Pb3Ge8Si3 (Cm)

This crystal was derived from Sn3Ge8Si3 (Cm; itself made from Ge by substitution) by replacing Sn by Pb.

How was it computed?
The geometry is from PBE (GPAW, 550 eV cutoff) under symmetry constraints. Values from the machine-learned potential PET-OMat-S follow a separate relaxation.

Computing times, on virtual CPUs of a shared server
Method | k-points | One run
PBE (GPAW) | 8×8×3 | 3.5 min on 8 CPUs
r2SCAN (VASP) | 8×8×3 | not given
PET-OMat-S | n/a | under 1 s on 1 CPU
One run is the wall time to compute the 14-atom cell from scratch, at fixed geometry with those k-points, plus any analysis of its bands, orbitals and charges, which differs between methods.

The density of states is a broadened average over interpolated bands, and can be 20% or more from the value at the Fermi level itself.

Where are the atoms?
The crystal is monoclinic (Cm). Its primitive cell in extended XYZ format, in Å:
14
Lattice="0.7532 -2.0783 6.9381 0.7532 2.0783 6.9381 -12.8366 0 -0.0303" pbc="T T T"
Si -2.2 0 10.304
Si -6.201 0 4.449
Si -7.994 0 5.993
Ge -1.617 0 3.701
Ge -3.199 0 8.07
Ge -5.235 0 0.526
Ge -4.145 0 11.848
Ge -7.189 0 2.137
Ge -7.754 0 8.45
Ge -9.936 0 9.782
Ge -12.127 0 2.634
Pb -12.668 0 -0.01
Pb -1.08 0 6.37
Pb -8.722 0 12.236

What does the calculation predict?
Formation energy (eV/atom): PBE gives 0.170, PET-OMat-S gives 0.177
Volume per atom (Å³): PBE gives 26.44, PET-OMat-S gives 26.31
Bulk modulus (GPa): PET-OMat-S gives 48
Density of states within 0.4 eV of E_F (states/eV per atom): PBE gives 0.14

It has no band gap in PBE.

What is known of its stability?
At 0 K, PET-OMat-S finds no imaginary vibration in a supercell of 56 atoms. In PBE it is unstable against its elements.